Crystal record: Cu4Al3GaO8 (P-3m1)

Cu4Al3GaO8 was derived from Cu4In3GaO8 (P-3m1; itself made from CuInO2 by substitution) by replacing In by Al.

How was it computed?
Structure relaxed by PBEsol in the program Quantum ESPRESSO. Also run on that structure: BLYP+U (VASP; U = 4 eV on Cu d) and local-orbital PBE+U (SIESTA; U = 4.5 eV on Cu 3d). Relaxed separately: the machine-learned potential MACE-MPA-0.

Computing times, on virtual CPUs of a shared server
Method | k-points | One run
PBEsol (Quantum ESPRESSO) | 10×10×1 | 1.9 min on 6 CPUs
BLYP+U (VASP) | 10×10×1 | not given
PBE+U (SIESTA) | 10×10×1 | not given
MACE-MPA-0 | n/a | under 1 s on 1 CPU
One run is the wall time to compute the 16-atom cell from scratch, at fixed geometry with those k-points, plus any analysis of its bands, orbitals and charges, which differs between methods.

Where are the atoms?
data_Cu4Al3GaO8
_symmetry_space_group_name_H-M 'P-3m1'
_symmetry_Int_Tables_number 164
_cell_length_a 2.877
_cell_length_b 2.877
_cell_length_c 22.653
_cell_angle_alpha 90
_cell_angle_beta 90
_cell_angle_gamma 120
loop_
_atom_site_label
_atom_site_fract_x
_atom_site_fract_y
_atom_site_fract_z
O1 0.6667 0.3333 0.2058
O2 0.6667 0.3333 0.0423
O3 0.3333 0.6667 0.2905
O4 0.3333 0.6667 0.4538
Cu1 0.6667 0.3333 0.1241
Cu2 0.3333 0.6667 0.3722
Ga1 0 0 0.5
Al1 0 0 0.2482
Al2 0 0 0

Al has 6 O at 1.92 Å; Ga has 6 O at 1.96 Å.

What does the calculation predict?
Property | Method and value
Band gap (eV) | PBEsol gives 1.51, BLYP+U gives 1.96, PBE+U gives 1.75
Formation energy (eV/atom) | PBEsol gives −1.929, MACE-MPA-0 gives −2.014
Volume per atom (Å³) | PBEsol gives 10.15, MACE-MPA-0 gives 10.58
Bulk modulus (GPa) | MACE-MPA-0 gives 159
Harmonic-mean electron mass (m_e) | BLYP+U gives 0.691

In PBEsol the gap is indirect; the valence edge is mainly Cu d.

What is known of its stability?
At 0 K, MACE-MPA-0 finds no imaginary vibration in a supercell of 64 atoms.